Relaxed structures: PtNiSi2

The outermost plane of Si on both faces of a (010) film of PtNiSi2 was replaced by Al or Ge. The film has 16 atoms in its cell. They relaxed, at the in-plane lattice that an earlier step gave it.

A (010) film of PtNiSi2, about 11 Å thick (on the ordered crystal's own axes), relaxed in PBEsol (VASP):
16
Lattice="5.7587 0 0 0 3.4971 0 0 0 22.8439" pbc="T T F"
Si 2.274 1.749 6.64
Pt 4.629 1.749 7.372
Ni 1.125 0 7.531
Si 3.379 0 8.27
Si 0.446 1.749 9.133
Pt 1.873 0 10.117
Ni 4.015 1.749 10.106
Si 5.294 0 10.985
Si 2.415 1.749 11.859
Ni 1.136 0 12.738
Pt 4.752 1.749 12.727
Si 3.325 0 13.711
Si 0.5 1.749 14.574
Ni 4.004 1.749 15.313
Pt 1.75 0 15.472
Si 5.154 0 16.204

A (010) film of PtNiSi2, about 11 Å thick (on the ordered crystal's own axes), with Al for the outermost Si, relaxed in PBEsol (VASP):
16
Lattice="5.7587 0 0 0 3.4971 0 0 0 22.5671" pbc="T T F"
Al 2.13 1.749 6.435
Pt 4.667 1.749 7.237
Ni 0.993 0 7.488
Si 3.363 0 8.05
Si 0.496 1.749 9.018
Pt 1.951 0 9.97
Ni 4.086 1.749 9.966
Si 5.35 0 10.865
Si 2.47 1.749 11.702
Ni 1.207 0 12.601
Pt 4.83 1.749 12.597
Si 3.375 0 13.549
Si 0.483 1.749 14.517
Ni 3.872 1.749 15.079
Pt 1.788 0 15.33
Al 5.009 0 16.132

A (010) film of PtNiSi2, about 11 Å thick (on the ordered crystal's own axes), with Ge for the outermost Si, relaxed in PBEsol (VASP):
16
Lattice="5.7587 0 0 0 3.4971 0 0 0 22.5671" pbc="T T F"
Ge 2.197 1.749 6.29
Pt 4.649 1.749 7.28
Ni 1.03 0 7.433
Si 3.324 0 8.074
Si 0.502 1.749 8.993
Pt 1.926 0 10.002
Ni 4.065 1.749 9.952
Si 5.342 0 10.846
Si 2.463 1.749 11.721
Ni 1.186 0 12.615
Pt 4.805 1.749 12.566
Si 3.381 0 13.574
Si 0.444 1.749 14.493
Ni 3.909 1.749 15.135
Pt 1.77 0 15.287
Ge 5.077 0 16.277
